HfTiMoPt (P4mm)

This crystal was modelled from HfTiMoPd (P4mm) by replacing Pd by Pt.

Method
r2SCAN: meta-GGA DFT (our DFT code), gave the structure
HSE06: hybrid DFT (our DFT code), relaxed for itself
PBEsol: plane-wave DFT (our DFT code), relaxed for itself
RPA@r2SCAN: random-phase approximation (VASP), at the r2SCAN geometry

Computing times, on virtual CPUs of a shared AMD EPYC server
Method | k-points | One run
r2SCAN (our DFT code) | 12×12×6 | 63 s on 1 CPU
r2SCAN (VASP) | 12×12×6 | not given
PBEsol (our DFT code) | 12×12×6 | 46 s on 1 CPU
TM (VASP) | 12×12×6 | not given
rSCAN (VASP) | 12×12×6 | not given
HSE06 (our DFT code) | 10×10×5 | 53 s on 4 CPUs
RPA@r2SCAN (VASP) | n/a | not given
One run is the wall time to compute the 4-atom cell from scratch, at fixed geometry with those k-points, plus any analysis of its bands, orbitals and charges, which differs between methods. The RPA's time for a cell covers about twenty starts of its program, on the primitive cell and several k-meshes, which count as one run.

The RPA's numerical error is about 5 meV per atom in a crystal with a clear gap and 15 in one without, or at times three times that, so it doesn't resolve smaller differences. The Fermi velocity is from interpolated bands, which at times puts it 10 to 20% too low. HSE06 tends to make a metal's bands too wide and its moments too large, so a GGA is often nearer to measurement. The density of states is a broadened average over interpolated bands, and can be 20% or more from the value at the Fermi level itself.

Properties
Formation energy (eV/atom): r2SCAN gives −0.649, HSE06 gives −0.665, PBEsol gives −0.608, RPA@r2SCAN gives −0.603
Volume per atom (Å³): r2SCAN gives 16.85, HSE06 gives 16.82, PBEsol gives 16.47
Bulk modulus (GPa): PBEsol gives 193
Density of states at E_F (states/eV per atom): r2SCAN gives 0.67, HSE06 gives 0.49, PBEsol gives 0.70
Shear modulus (GPa): PBEsol gives 68
Debye temperature from elasticity (K): PBEsol gives 300
Highest phonon at Γ (cm⁻¹): r2SCAN gives 281, HSE06 gives 281, PBEsol gives 285
Mean Fermi velocity (10⁵ m/s): r2SCAN gives 3.8, HSE06 gives 5.0, PBEsol gives 3.6

It has no band gap in r2SCAN. It has none in HSE06 either.

Stability
At 0 K, r2SCAN finds no imaginary vibration at the zone centre.

Structure
Tetragonal, P4mm (No. 99), with a = 3.258 Å, c = 6.348 Å
Ti 1a (0, 0, 0.481)
Mo 1b (1/2, 1/2, 0.256)
Pt 1b (1/2, 1/2, 0.736)
Hf 1a (0, 0, 0.995)